Hexagonal Li2TaNbN2Cl2 from first principles

This crystal was derived from LiNbNCl (P-6m2; itself made from NaNbO2 by substitution) by making a 1 + 1 superlattice of Nb and Ta (0001) planes (on the ordered crystal's own axes).

Structure relaxed by PBEsol in our DFT code. Relaxed separately: the machine-learned potential PET-MAD-S 1.6 and AM05 (VASP).

Computing times, on virtual CPUs of a shared Intel Xeon (Granite Rapids) server
Method | k-points | One run
PBEsol (our DFT code) | 13×13×3 | 42 s on 1 CPU
AM05 (VASP) | 13×13×3 | not given
r2SCAN+rVV10 (VASP) | 13×13×3 | not given
PET-MAD-S 1.6 | n/a | under 1 s on 1 CPU
One run is the wall time to compute the 8-atom cell from scratch, at fixed geometry with those k-points, plus any analysis of its bands, orbitals and charges, which differs between methods.

The density of states is a broadened average over interpolated bands, and can be 20% or more from the value at the Fermi level itself. The orbitals' densities at the program's own Fermi level add up to more than the PBEsol density of states. Two such values in three are over 10% too low, and some by half. The k-mesh alone can make changes of about 3% in the density of states, so its trend here is hardly resolved.

Formation energy (eV/atom): PBEsol gives −0.990, PET-MAD-S 1.6 gives −1.073
Volume per atom (Å³): PBEsol gives 13.12, PET-MAD-S 1.6 gives 13.16, AM05 gives 13.46
Bulk modulus (GPa): PET-MAD-S 1.6 gives 80
Density of states within 0.4 eV of E_F (states/eV per atom): PBEsol gives 0.43, AM05 gives 0.43

It has no band gap in PBEsol, and the states at the Fermi level are mainly Ta d and Nb d.

At 0 K, PET-MAD-S 1.6 finds no imaginary vibration in a supercell of 32 atoms.

data_Li2TaNbN2Cl2
_symmetry_space_group_name_H-M 'P-6m2'
_symmetry_Int_Tables_number 187
_cell_length_a 3.053
_cell_length_b 3.053
_cell_length_c 13.003
_cell_angle_alpha 90
_cell_angle_beta 90
_cell_angle_gamma 120
loop_
_atom_site_label
_atom_site_fract_x
_atom_site_fract_y
_atom_site_fract_z
Li1 0.3333 0.6667 0.3288
N1 0 0 0.403
Cl1 0.6667 0.3333 0.1413
Ta1 0.6667 0.3333 0.5
Nb1 0 0 0